Relaxed structures: InP

In InP, every In atom was replaced by Al or Ga. Each began in the structure of InP, and the atoms and the lattice relaxed within its symmetry.

InP (P63mc), relaxed in PBE+D3 (GPAW):
{"group": "P6_3mc", "cell": {"a": 4.169, "c": 6.844}, "sites": [["In", "2b", "1/3", "2/3", 0.4997], ["P", "2b", "1/3", "2/3", 0.1253]]}

AlP (P63mc), relaxed in PBE+D3 (GPAW):
{"group": "P6_3mc", "cell": {"a": 3.869, "c": 6.36}, "sites": [["Al", "2b", "1/3", "2/3", 0.4997], ["P", "2b", "1/3", "2/3", 0.1253]]}

GaP (P63mc), relaxed in PBE+D3 (GPAW):
{"group": "P6_3mc", "cell": {"a": 3.885, "c": 6.404}, "sites": [["Ga", "2b", "1/3", "2/3", 0.4994], ["P", "2b", "1/3", "2/3", 0.1256]]}
